Computed properties of Ge2Bi2S5 (R3m)

Ge2Bi2S5 was modelled from Ge2Bi2Te5 (R3m) by replacing Te by S.

r2SCAN+rVV10: meta-GGA DFT (our DFT code), gave the structure
HSE06: hybrid DFT (our DFT code), at the r2SCAN+rVV10 geometry
rVV10: plane-wave DFT (our DFT code), relaxed for itself

Computing times, on virtual CPUs of a shared AMD EPYC server
Method | k-points | One run
r2SCAN+rVV10 (our DFT code) | 10×10×10 | 90 s on 2 CPUs
rVV10 (our DFT code) | 10×10×10 | 1.7 min on 1 CPU
r2SCAN-L (VASP) | 10×10×10 | not given
HSE06 (our DFT code) | 6×6×6 | 58 s on 6 CPUs
HSEsol (our DFT code) | 6×6×6 | 55 s on 6 CPUs
One run is the wall time to compute the 9-atom cell from scratch, at fixed geometry with those k-points, plus any analysis of its bands, orbitals and charges, which differs between methods.

Spin-orbit coupling is left out of the properties listed below, though the crystal holds Bi. The formation energy's elemental references include the S8 molecule.

Property | Method and value
Band gap (eV) | r2SCAN+rVV10 gives 0.06, HSE06 gives 0.16
Formation energy (eV/atom) | r2SCAN+rVV10 gives −0.336, rVV10 gives −0.406
Volume per atom (Å³) | r2SCAN+rVV10 gives 23.94, rVV10 gives 25.09
Bulk modulus (GPa) | rVV10 gives 36
Shear modulus (GPa) | rVV10 gives 15
Highest phonon at Γ (cm⁻¹) | r2SCAN+rVV10 gives 285, rVV10 gives 264

At 0 K, r2SCAN+rVV10 finds no imaginary vibration at the zone centre.

The crystal is trigonal (R3m). Its primitive cell in fractional coordinates:
a, b, c = 3.88, 3.88, 16.678 Å; α, β, γ = 96.68°, 96.68°, 60°
Ge 0.8097 0.8097 0.4291
Ge 0.4081 0.4081 0.2244
S 0.8912 0.8912 0.6736
S 0.6968 0.6968 0.0903
S 0.4994 0.4994 0.4981
S 0.2944 0.2944 0.8833
S 0.0984 0.0984 0.2951
Bi 0.9986 0.9986 0.9958
Bi 0.5878 0.5878 0.7634